Relaxed structures: In3GaN4

In In3GaN4, a fraction x of the In atoms was replaced by Al. Every composition used one cell of 8 atoms with 3 of these sites, and the atoms and the lattice relaxed.

Al2InGaN4 (Pm), relaxed in PBE (VASP):
{"group": "Pm", "cell": {"a": 5.288, "b": 3.247, "c": 5.661, "beta": 90.31}, "sites": [["Al", "1b", 0.0021, 0.5, 0.1652], ["Al", "1b", 0.4957, 0.5, 0.8398], ["Ga", "1a", 0.4987, 0, 0.3252], ["In", "1a", 0.998, 0, 0.6668], ["N", "1a", 0.1217, 0, 0.3066], ["N", "1a", 0.5859, 0, 0.6724], ["N", "1b", 0.1423, 0.5, 0.8648], ["N", "1b", 0.6356, 0.5, 0.1591]]}
